Relaxed structures: NaCdAs

In NaCdAs, every As atom was replaced by P or Bi. Each began in the structure of NaCdAs, and the atoms and the lattice relaxed within its symmetry.

NaCdAs (F-43m), relaxed in SOGGA (VASP):
{"group": "F-43m", "cell": {"a": 6.49}, "sites": [["As", "4c", 0.25, 0.25, 0.25], ["Cd", "4b", 0, 0, 0.5], ["Na", "4a", 0, 0, 0]]}

NaCdAs (F-43m), relaxed in LDA (GPAW):
{"group": "F-43m", "cell": {"a": 6.413}, "sites": [["As", "4c", 0.25, 0.25, 0.25], ["Cd", "4b", 0, 0, 0.5], ["Na", "4a", 0, 0, 0]]}

NaCdAs (F-43m), relaxed in rSCAN (GPAW):
{"group": "F-43m", "cell": {"a": 6.55}, "sites": [["As", "4c", 0.25, 0.25, 0.25], ["Cd", "4b", 0, 0, 0.5], ["Na", "4a", 0, 0, 0]]}

NaCdAs (F-43m), relaxed in HSEsol (VASP):
{"group": "F-43m", "cell": {"a": 6.487}, "sites": [["As", "4c", 0.25, 0.25, 0.25], ["Cd", "4b", 0, 0, 0.5], ["Na", "4a", 0, 0, 0]]}

NaCdAs (F-43m), relaxed in AM05 (SIESTA):
{"group": "F-43m", "cell": {"a": 6.541}, "sites": [["As", "4c", 0.25, 0.25, 0.25], ["Cd", "4b", 0, 0, 0.5], ["Na", "4a", 0, 0, 0]]}

NaCdP (F-43m), relaxed in SOGGA (VASP):
{"group": "F-43m", "cell": {"a": 6.309}, "sites": [["Cd", "4b", 0, 0, 0.5], ["Na", "4a", 0, 0, 0], ["P", "4c", 0.25, 0.25, 0.25]]}

NaCdP (F-43m), relaxed in LDA (GPAW):
{"group": "F-43m", "cell": {"a": 6.244}, "sites": [["Cd", "4b", 0, 0, 0.5], ["Na", "4a", 0, 0, 0], ["P", "4c", 0.25, 0.25, 0.25]]}

NaCdP (F-43m), relaxed in rSCAN (GPAW):
{"group": "F-43m", "cell": {"a": 6.372}, "sites": [["Cd", "4b", 0, 0, 0.5], ["Na", "4a", 0, 0, 0], ["P", "4c", 0.25, 0.25, 0.25]]}

NaCdP (F-43m), relaxed in HSEsol (VASP):
{"group": "F-43m", "cell": {"a": 6.317}, "sites": [["Cd", "4b", 0, 0, 0.5], ["Na", "4a", 0, 0, 0], ["P", "4c", 0.25, 0.25, 0.25]]}

NaCdP (F-43m), relaxed in AM05 (SIESTA):
{"group": "F-43m", "cell": {"a": 6.363}, "sites": [["Cd", "4b", 0, 0, 0.5], ["Na", "4a", 0, 0, 0], ["P", "4c", 0.25, 0.25, 0.25]]}

NaCdBi (F-43m), relaxed in PBEsol (VASP):
{"group": "F-43m", "cell": {"a": 7.055}, "sites": [["Bi", "4c", 0.25, 0.25, 0.25], ["Cd", "4b", 0, 0, 0.5], ["Na", "4a", 0, 0, 0]]}

NaCdBi (F-43m), relaxed in SOGGA (VASP):
{"group": "F-43m", "cell": {"a": 7.027}, "sites": [["Bi", "4c", 0.25, 0.25, 0.25], ["Cd", "4b", 0, 0, 0.5], ["Na", "4a", 0, 0, 0]]}

NaCdBi (F-43m), relaxed in LDA (GPAW):
{"group": "F-43m", "cell": {"a": 6.936}, "sites": [["Bi", "4c", 0.25, 0.25, 0.25], ["Cd", "4b", 0, 0, 0.5], ["Na", "4a", 0, 0, 0]]}

NaCdBi (F-43m), relaxed in rSCAN (GPAW):
{"group": "F-43m", "cell": {"a": 7.116}, "sites": [["Bi", "4c", 0.25, 0.25, 0.25], ["Cd", "4b", 0, 0, 0.5], ["Na", "4a", 0, 0, 0]]}

NaCdBi (F-43m), relaxed in HSEsol (VASP):
{"group": "F-43m", "cell": {"a": 7.031}, "sites": [["Bi", "4c", 0.25, 0.25, 0.25], ["Cd", "4b", 0, 0, 0.5], ["Na", "4a", 0, 0, 0]]}

NaCdBi (F-43m), relaxed in HSE06 (VASP):
{"group": "F-43m", "cell": {"a": 7.119}, "sites": [["Bi", "4c", 0.25, 0.25, 0.25], ["Cd", "4b", 0, 0, 0.5], ["Na", "4a", 0, 0, 0]]}

NaCdBi (F-43m), relaxed in AM05 (SIESTA):
{"group": "F-43m", "cell": {"a": 7.089}, "sites": [["Bi", "4c", 0.25, 0.25, 0.25], ["Cd", "4b", 0, 0, 0.5], ["Na", "4a", 0, 0, 0]]}

NaCdP (F-43m), held on the lattice of NaCdAs, relaxed in r2SCAN (VASP):
{"group": "F-43m", "cell": {"a": 6.544}, "sites": [["Cd", "4b", 0, 0, 0.5], ["Na", "4a", 0, 0, 0], ["P", "4c", 0.25, 0.25, 0.25]]}

NaCdP (F-43m), held on the lattice of NaCdAs, relaxed in PBEsol (VASP):
{"group": "F-43m", "cell": {"a": 6.516}, "sites": [["Cd", "4b", 0, 0, 0.5], ["Na", "4a", 0, 0, 0], ["P", "4c", 0.25, 0.25, 0.25]]}

NaCdP (F-43m), held on the lattice of NaCdAs, relaxed in SOGGA (VASP):
{"group": "F-43m", "cell": {"a": 6.49}, "sites": [["Cd", "4b", 0, 0, 0.5], ["Na", "4a", 0, 0, 0], ["P", "4c", 0.25, 0.25, 0.25]]}

NaCdP (F-43m), held on the lattice of NaCdAs, relaxed in LDA (GPAW):
{"group": "F-43m", "cell": {"a": 6.413}, "sites": [["Cd", "4b", 0, 0, 0.5], ["Na", "4a", 0, 0, 0], ["P", "4c", 0.25, 0.25, 0.25]]}

NaCdP (F-43m), held on the lattice of NaCdAs, relaxed in rSCAN (GPAW):
{"group": "F-43m", "cell": {"a": 6.55}, "sites": [["Cd", "4b", 0, 0, 0.5], ["Na", "4a", 0, 0, 0], ["P", "4c", 0.25, 0.25, 0.25]]}

NaCdP (F-43m), held on the lattice of NaCdAs, relaxed in HSEsol (VASP):
{"group": "F-43m", "cell": {"a": 6.487}, "sites": [["Cd", "4b", 0, 0, 0.5], ["Na", "4a", 0, 0, 0], ["P", "4c", 0.25, 0.25, 0.25]]}

NaCdP (F-43m), held on the lattice of NaCdAs, relaxed in HSE06 (VASP):
{"group": "F-43m", "cell": {"a": 6.552}, "sites": [["Cd", "4b", 0, 0, 0.5], ["Na", "4a", 0, 0, 0], ["P", "4c", 0.25, 0.25, 0.25]]}

NaCdP (F-43m), held on the lattice of NaCdAs, relaxed in AM05 (SIESTA):
{"group": "F-43m", "cell": {"a": 6.541}, "sites": [["Cd", "4b", 0, 0, 0.5], ["Na", "4a", 0, 0, 0], ["P", "4c", 0.25, 0.25, 0.25]]}
